Relaxed structures: Cd5HgS5Se

One point defect at a time was put into Cd5HgS5Se: S vacancy (site 2 of 5); Cd vacancy (site 1 of 5). The perfect cell has 36 atoms. Its lattice was held, and the atoms relaxed.

Cd5HgS5Se (P3m1), relaxed in r2SCAN (VASP):
{"group": "P3m1", "cell": {"a": 4.202, "c": 20.518}, "sites": [["Cd", "1b", "1/3", "2/3", 0.3325], ["Cd", "1b", "1/3", "2/3", 0.6604], ["Cd", "1c", "2/3", "1/3", 0.1685], ["Cd", "1c", "2/3", "1/3", 0.4964], ["Cd", "1c", "2/3", "1/3", 0.8384], ["Hg", "1b", "1/3", "2/3", 0.0041], ["S", "1b", "1/3", "2/3", 0.1296], ["S", "1b", "1/3", "2/3", 0.457], ["S", "1c", "2/3", "1/3", 0.2931], ["S", "1c", "2/3", "1/3", 0.621], ["S", "1c", "2/3", "1/3", 0.9627], ["Se", "1b", "1/3", "2/3", 0.7902]]}

Cd5HgS5Se (P3m1), relaxed in PBE+D3(BJ) (SIESTA):
{"group": "P3m1", "cell": {"a": 4.195, "c": 20.48}, "sites": [["Cd", "1b", "1/3", "2/3", 0.3401], ["Cd", "1b", "1/3", "2/3", 0.6673], ["Cd", "1c", "2/3", "1/3", 0.1614], ["Cd", "1c", "2/3", "1/3", 0.5037], ["Cd", "1c", "2/3", "1/3", 0.8308], ["Hg", "1b", "1/3", "2/3", 0.9962], ["S", "1b", "1/3", "2/3", 0.5429], ["S", "1b", "1/3", "2/3", 0.8704], ["S", "1c", "2/3", "1/3", 0.0372], ["S", "1c", "2/3", "1/3", 0.3792], ["S", "1c", "2/3", "1/3", 0.7064], ["Se", "1b", "1/3", "2/3", 0.2103]]}

A neutral S vacancy (site 2 of 5) in Cd5HgS5Se (P3m1), 36-atom cell, relaxed in PBEsol (Quantum ESPRESSO):
{"group": "P31m", "cell": {"a": 7.214, "c": 20.355}, "sites": [["Cd", "1a", 0, 0, 0.3326], ["Cd", "1a", 0, 0, 0.6582], ["Cd", "2b", "1/3", "2/3", 0.3243], ["Cd", "2b", "1/3", "2/3", 0.6661], ["Cd", "3c", 0, 0.6618, 0.4953], ["Cd", "3c", 0, 0.6719, 0.159], ["Cd", "3c", 0, 0.6768, 0.8462], ["Hg", "1a", 0, 0, 0.0611], ["Hg", "2b", "1/3", "2/3", 0.9908], ["S", "1a", 0, 0, 0.4564], ["S", "2b", "1/3", "2/3", 0.1237], ["S", "2b", "1/3", "2/3", 0.4503], ["S", "3c", 0, 0.6625, 0.6206], ["S", "3c", 0, 0.6739, 0.2844], ["S", "3c", 0, 0.6935, 0.9715], ["Se", "1a", 0, 0, 0.7885], ["Se", "2b", "1/3", "2/3", 0.7971]]}

A neutral S vacancy (site 2 of 5) in Cd5HgS5Se (P3m1), 36-atom cell, relaxed in PBE+D3(BJ) (SIESTA):
{"group": "P31m", "cell": {"a": 7.267, "c": 20.48}, "sites": [["Cd", "1a", 0, 0, 0.3336], ["Cd", "1a", 0, 0, 0.6565], ["Cd", "2b", "1/3", "2/3", 0.3222], ["Cd", "2b", "1/3", "2/3", 0.6671], ["Cd", "3c", 0, 0.3189, 0.1577], ["Cd", "3c", 0, 0.3203, 0.8476], ["Cd", "3c", 0, 0.3403, 0.4949], ["Hg", "1a", 0, 0, 0.0609], ["Hg", "2b", "1/3", "2/3", 0.9915], ["S", "1a", 0, 0, 0.4576], ["S", "2b", "1/3", "2/3", 0.1237], ["S", "2b", "1/3", "2/3", 0.4489], ["S", "3c", 0, 0.302, 0.9731], ["S", "3c", 0, 0.3242, 0.2834], ["S", "3c", 0, 0.339, 0.6206], ["Se", "1a", 0, 0, 0.7874], ["Se", "2b", "1/3", "2/3", 0.7987]]}

A neutral Cd vacancy (site 1 of 5) in Cd5HgS5Se (P3m1), 36-atom cell, spin-polarized, relaxed in PBEsol (Quantum ESPRESSO):
{"group": "P31m", "cell": {"a": 7.214, "c": 20.355}, "sites": [["Cd", "1a", 0, 0, 0.4945], ["Cd", "1a", 0, 0, 0.8405], ["Cd", "2b", "1/3", "2/3", 0.1666], ["Cd", "2b", "1/3", "2/3", 0.4929], ["Cd", "2b", "1/3", "2/3", 0.8417], ["Cd", "3c", 0, 0.3225, 0.3278], ["Cd", "3c", 0, 0.3341, 0.6592], ["Hg", "3c", 0, 0.3319, 0.0129], ["S", "1a", 0, 0, 0.2842], ["S", "1a", 0, 0, 0.6203], ["S", "1a", 0, 0, 0.9637], ["S", "2b", "1/3", "2/3", 0.2927], ["S", "2b", "1/3", "2/3", 0.6191], ["S", "2b", "1/3", "2/3", 0.9649], ["S", "3c", 0, 0.3247, 0.1335], ["S", "3c", 0, 0.3323, 0.4545], ["Se", "3c", 0, 0.3341, 0.7901]]}

A neutral Cd vacancy (site 1 of 5) in Cd5HgS5Se (P3m1), 36-atom cell, spin-polarized, relaxed in r2SCAN (VASP):
{"group": "P31m", "cell": {"a": 7.278, "c": 20.518}, "sites": [["Cd", "1a", 0, 0, 0.1608], ["Cd", "1a", 0, 0, 0.5052], ["Cd", "2b", "1/3", "2/3", 0.1589], ["Cd", "2b", "1/3", "2/3", 0.5071], ["Cd", "2b", "1/3", "2/3", 0.8323], ["Cd", "3c", 0, 0.3237, 0.6715], ["Cd", "3c", 0, 0.3344, 0.3412], ["Hg", "3c", 0, 0.3307, 0.9873], ["S", "1a", 0, 0, 0.0375], ["S", "1a", 0, 0, 0.3795], ["S", "1a", 0, 0, 0.7136], ["S", "2b", "1/3", "2/3", 0.0357], ["S", "2b", "1/3", "2/3", 0.3809], ["S", "2b", "1/3", "2/3", 0.7068], ["S", "3c", 0, 0.3272, 0.8671], ["S", "3c", 0, 0.3323, 0.5448], ["Se", "3c", 0, 0.3346, 0.2102]]}

A neutral Cd vacancy (site 1 of 5) in Cd5HgS5Se (P3m1), 36-atom cell, spin-polarized, relaxed in PBE+D3(BJ) (SIESTA):
{"group": "P31m", "cell": {"a": 7.267, "c": 20.48}, "sites": [["Cd", "1a", 0, 0, 0.4957], ["Cd", "1a", 0, 0, 0.8387], ["Cd", "2b", "1/3", "2/3", 0.1668], ["Cd", "2b", "1/3", "2/3", 0.4909], ["Cd", "2b", "1/3", "2/3", 0.8439], ["Cd", "3c", 0, 0.6639, 0.6589], ["Cd", "3c", 0, 0.6816, 0.3262], ["Hg", "3c", 0, 0.672, 0.0143], ["S", "1a", 0, 0, 0.2775], ["S", "1a", 0, 0, 0.6212], ["S", "1a", 0, 0, 0.9626], ["S", "2b", "1/3", "2/3", 0.2933], ["S", "2b", "1/3", "2/3", 0.6175], ["S", "2b", "1/3", "2/3", 0.9676], ["S", "3c", 0, 0.6698, 0.4532], ["S", "3c", 0, 0.6857, 0.1364], ["Se", "3c", 0, 0.6632, 0.7902]]}
